Crystal record: Si7CGe6 (Cm)

The starting structure is that of SiGe (F-43m), with 1/7 of the Ge replaced by C in one ordered arrangement.

The geometry is from LDA (GPAW, 500 eV cutoff) under symmetry constraints. Values from the machine-learned potential MACE-MPA-0 follow a separate relaxation.

Computing times, on virtual CPUs of a shared server
Method | k-points | One run
LDA (GPAW) | 9×9×3 | 3.2 min on 8 CPUs
LAK (VASP) | 9×9×3 | not given
MACE-MPA-0 | n/a | under 1 s on 1 CPU
One run is the wall time to compute the 14-atom cell from scratch, at fixed geometry with those k-points, plus any analysis of its bands, orbitals and charges, which differs between methods.

The density of states is a broadened average over interpolated bands, and can be 20% or more from the value at the Fermi level itself. The formation energy's elemental references include diamond-cubic C.

data_Si7CGe6
_symmetry_space_group_name_H-M 'Cm'
_symmetry_Int_Tables_number 8
_cell_length_a 12.48
_cell_length_b 3.78
_cell_length_c 11.325
_cell_angle_alpha 90
_cell_angle_beta 95.55
_cell_angle_gamma 90
loop_
_atom_site_label
_atom_site_fract_x
_atom_site_fract_y
_atom_site_fract_z
C1 0.8955 0 0.823
Si1 0.9905 0 0.9655
Si2 0.4239 0 0.7479
Si3 0.8543 0 0.4422
Si4 0.2843 0 0.1405
Si5 0.7465 0 0.852
Si6 0.1341 0 0.5744
Si7 0.5658 0 0.2736
Ge1 0.3215 0 0.5579
Ge2 0.751 0 0.2554
Ge3 0.1836 0 0.9523
Ge4 0.6057 0 0.6919
Ge5 0.0309 0 0.388
Ge6 0.4625 0 0.0856

Formation energy (eV/atom): LDA gives 0.119, MACE-MPA-0 gives 0.147
Bulk modulus (GPa): MACE-MPA-0 gives 72
Density of states within 0.4 eV of E_F (states/eV per atom): LDA gives 0.08

At 0 K, MACE-MPA-0 finds no imaginary vibration in a supercell of 56 atoms. In LDA it is unstable against its elements.